Relaxed structures: HInO2

A uniaxial stress strained HInO2 along [001]. Positive strain is tensile. The atoms and the rest of the lattice relaxed, so that the only stress is the imposed one.

HInO2 (Pmn21), -3% uniaxial strain along [001], relaxed in PBEsol (VASP):
{"group": "Pmn2_1", "cell": {"a": 3.317, "b": 4.611, "c": 5.136}, "sites": [["H", "2a", 0, 0.785, 0.4868], ["In", "2a", 0, 0.7351, 0.9996], ["O", "2a", 0, 0.527, 0.6287], ["O", "2a", 0, 0.9793, 0.3668]]}

HInO2 (Pmn21), -1.5% uniaxial strain along [001], relaxed in PBEsol (VASP):
{"group": "Pmn2_1", "cell": {"a": 3.305, "b": 4.582, "c": 5.215}, "sites": [["H", "2a", 0, 0.7843, 0.4859], ["In", "2a", 0, 0.7351, 0.9992], ["O", "2a", 0, 0.5273, 0.6309], ["O", "2a", 0, 0.9782, 0.366]]}

HInO2 (Pmn21), +1.5% uniaxial strain along [001], relaxed in PBEsol (VASP):
{"group": "Pmn2_1", "cell": {"a": 3.282, "b": 4.529, "c": 5.374}, "sites": [["H", "2a", 0, 0.7844, 0.4842], ["In", "2a", 0, 0.7343, 0.9985], ["O", "2a", 0, 0.528, 0.6344], ["O", "2a", 0, 0.9769, 0.3648]]}

HInO2 (Pmn21), +3% uniaxial strain along [001], relaxed in PBEsol (VASP):
{"group": "Pmn2_1", "cell": {"a": 3.273, "b": 4.508, "c": 5.453}, "sites": [["H", "2a", 0, 0.7863, 0.483], ["In", "2a", 0, 0.7331, 0.9983], ["O", "2a", 0, 0.5281, 0.6362], ["O", "2a", 0, 0.977, 0.3645]]}

HInO2 (Pmn21), +3% uniaxial strain along [001], other dimensions held, relaxed in PBEsol (VASP):
{"group": "Pmn2_1", "cell": {"a": 3.293, "b": 4.555, "c": 5.453}, "sites": [["H", "2a", 0, 0.7907, 0.4822], ["In", "2a", 0, 0.7312, 0.9984], ["O", "2a", 0, 0.5269, 0.6359], ["O", "2a", 0, 0.9789, 0.3655]]}
